Relaxed structures: Sc2Ge

Films of Sc2Ge were cut with (100) or (101) faces. Each has the bulk's composition, and bare surfaces. The in-plane lattice was held at the bulk's, and all atoms relaxed.

Sc2Ge (P4/nmm), relaxed in PBEsol:
{"group": "P4/nmm", "origin": 2, "cell": {"a": 4.021, "c": 7.419}, "sites": [["Ge", "2c", 0.25, 0.25, 0.2736], ["Sc", "2a", 0.25, 0.75, 0], ["Sc", "2c", 0.25, 0.25, 0.6473]]}

Sc2Ge (P4/nmm), relaxed in r2SCAN+rVV10:
{"group": "P4/nmm", "origin": 2, "cell": {"a": 4.058, "c": 7.445}, "sites": [["Ge", "2c", 0.25, 0.25, 0.2738], ["Sc", "2a", 0.25, 0.75, 0], ["Sc", "2c", 0.25, 0.25, 0.6482]]}

The (100) surface of Sc2Ge (P4/nmm), 10.1 Å film, relaxed in r2SCAN:
15
Lattice="4.0728 0 0 0 7.4601 0 0 0 21.0432" pbc="T T F"
Sc 2.036 0.308 6.194
Ge 0 2.042 6.631
Sc 0 4.703 6.728
Ge 2.036 5.417 8.433
Sc 0 7.415 8.421
Sc 2.036 2.574 8.578
Ge 0 1.949 10.522
Sc 0 4.812 10.522
Sc 2.036 7.413 10.522
Sc 2.036 2.574 12.465
Ge 2.036 5.417 12.61
Sc 0 7.415 12.622
Sc 0 4.703 14.315
Ge 0 2.042 14.412
Sc 2.036 0.308 14.849

The (100) surface of Sc2Ge (P4/nmm), 10.1 Å film, relaxed in PBEsol:
15
Lattice="4.0214 0 0 0 7.4194 0 0 0 21.0432" pbc="T T F"
Sc 2.011 0.287 6.244
Ge 0 2.022 6.678
Sc 0 4.676 6.763
Ge 2.011 5.395 8.46
Sc 0 7.369 8.452
Sc 2.011 2.576 8.604
Ge 0 1.944 10.522
Sc 0 4.788 10.522
Sc 2.011 7.382 10.522
Sc 2.011 2.576 12.439
Ge 2.011 5.395 12.584
Sc 0 7.369 12.592
Sc 0 4.676 14.28
Ge 0 2.022 14.366
Sc 2.011 0.287 14.8

The (100) surface of Sc2Ge (P4/nmm), 10.1 Å film, relaxed in r2SCAN+rVV10:
15
Lattice="4.0587 0 0 0 7.4442 0 0 0 21.0432" pbc="T T F"
Sc 2.029 0.303 6.197
Ge 0 2.038 6.642
Sc 0 4.695 6.723
Ge 2.029 5.405 8.437
Sc 0 7.4 8.428
Sc 2.029 2.571 8.583
Ge 0 1.946 10.522
Sc 0 4.8 10.522
Sc 2.029 7.395 10.522
Sc 2.029 2.571 12.46
Ge 2.029 5.405 12.607
Sc 0 7.4 12.615
Sc 0 4.695 14.32
Ge 0 2.038 14.401
Sc 2.029 0.303 14.846

The (101) surface of Sc2Ge (P4/nmm), 10.6 Å film, relaxed in r2SCAN:
18
Lattice="8.4995 0 0 0 4.0728 0 0 0 22.8797" pbc="T T F"
Sc 6.531 0 6.865
Sc 1.292 0 7.044
Ge 8.183 2.036 7.791
Ge 3.781 0 7.854
Sc 5.382 2.036 8.65
Sc 2.222 2.036 9.429
Sc 7.917 0 9.949
Sc 4.702 0 10.58
Ge 6.472 2.036 11.409
Ge 1.84 0 11.471
Sc 3.61 2.036 12.3
Sc 0.395 2.036 12.931
Sc 6.09 0 13.451
Sc 2.93 0 14.23
Ge 4.531 2.036 15.026
Ge 0.129 0 15.089
Sc 7.02 2.036 15.836
Sc 1.781 2.036 16.015

The (101) surface of Sc2Ge (P4/nmm), 10.6 Å film, relaxed in PBEsol:
18
Lattice="8.4392 0 0 0 4.0214 0 0 0 22.8797" pbc="T T F"
Sc 6.513 0 6.93
Sc 1.263 0 7.068
Ge 3.735 0 7.882
Ge 8.133 2.011 7.92
Sc 5.332 2.011 8.67
Sc 2.195 2.011 9.444
Sc 7.858 0 9.997
Sc 4.666 0 10.584
Ge 6.411 2.011 11.422
Ge 1.842 0 11.458
Sc 3.587 2.011 12.296
Sc 0.395 2.011 12.882
Sc 6.058 0 13.436
Sc 2.921 0 14.21
Ge 0.12 0 14.96
Ge 4.518 2.011 14.998
Sc 6.99 2.011 15.811
Sc 1.74 2.011 15.949

The (101) surface of Sc2Ge (P4/nmm), 10.6 Å film, relaxed in r2SCAN+rVV10:
18
Lattice="8.4787 0 0 0 4.0587 0 0 0 22.8797" pbc="T T F"
Sc 6.516 0 6.865
Sc 1.29 0 7.035
Ge 8.169 2.029 7.813
Ge 3.769 0 7.865
Sc 5.374 2.029 8.659
Sc 2.215 2.029 9.431
Sc 7.898 0 9.956
Sc 4.688 0 10.582
Ge 6.456 2.029 11.411
Ge 1.836 0 11.468
Sc 3.604 2.029 12.298
Sc 0.394 2.029 12.924
Sc 6.077 0 13.449
Sc 2.918 0 14.221
Ge 4.523 2.029 15.015
Ge 0.123 0 15.067
Sc 7.002 2.029 15.845
Sc 1.776 2.029 16.015
